Relaxed structures: Cd2SnGeP3As

The Ge and Cd atoms of Cd2SnGeP3As were arranged in different patterns on the sites that they share. All patterns used one cell of 16 atoms with 6 of these sites, and the atoms and the lattice relaxed.

Cd2SnGeP3As (Cm), relaxed in r2SCAN (VASP):
{"group": "Cm", "cell": {"a": 8.134, "b": 8.066, "c": 7.241, "beta": 123.97}, "sites": [["As", "2a", 0.272, 0.5, 0.0067], ["Cd", "4b", 0.1232, 0.2403, 0.7444], ["Ge", "2a", 0.1352, 0, 0.2554], ["P", "2a", 0.2476, 0, 0.0189], ["P", "4b", 0.2472, 0.2352, 0.4901], ["Sn", "2a", 0.1256, 0.5, 0.2527]]}

Cd2SnGeP3As (Cm), relaxed in PBEsol (VASP):
{"group": "Cm", "cell": {"a": 8.131, "b": 8.046, "c": 7.187, "beta": 124.24}, "sites": [["As", "2a", 0.0009, 0, 0.9963], ["Cd", "4b", 0.1487, 0.26, 0.2563], ["Ge", "2a", 0.1361, 0.5, 0.7446], ["P", "2a", 0.0249, 0.5, 0.9837], ["P", "4b", 0.0226, 0.2647, 0.5065], ["Sn", "2a", 0.1458, 0, 0.7472]]}

Cd2SnGeP3As (Pm), relaxed in PBEsol (VASP):
{"group": "Pm", "cell": {"a": 7.093, "b": 8.266, "c": 7.106, "beta": 109.05}, "sites": [["As", "1a", 0.8672, 0, 0.8876], ["As", "1b", 0.3628, 0.5, 0.3666], ["Cd", "1a", 0.2463, 0, 0.9867], ["Cd", "1b", 0.7683, 0.5, 0.4977], ["Cd", "2c", 0.7357, 0.2586, 0.9925], ["Ge", "2c", 0.2358, 0.2438, 0.4959], ["P", "1a", 0.3668, 0, 0.378], ["P", "1b", 0.8533, 0.5, 0.8627], ["P", "2c", 0.3593, 0.2528, 0.8471], ["P", "2c", 0.8842, 0.2443, 0.3693], ["Sn", "1a", 0.7613, 0, 0.5137], ["Sn", "1b", 0.2148, 0.5, 0.9628]]}

Cd2SnGeP3As (Pc), relaxed in PBEsol (VASP):
{"group": "Pc", "cell": {"a": 7.076, "b": 8.251, "c": 8.232, "beta": 125.41}, "sites": [["As", "2a", 0.9893, 0.2455, 0.6258], ["Cd", "2a", 0.2595, 0.2436, 0.5048], ["Cd", "2a", 0.7272, 0.4879, 0.9993], ["Ge", "2a", 0.7672, 0.0026, 0.0173], ["P", "2a", 0.4816, 0.4953, 0.1269], ["P", "2a", 0.5349, 0.0003, 0.1514], ["P", "2a", 0.9897, 0.2368, 0.1277], ["Sn", "2a", 0.2532, 0.2423, 0.0141]]}
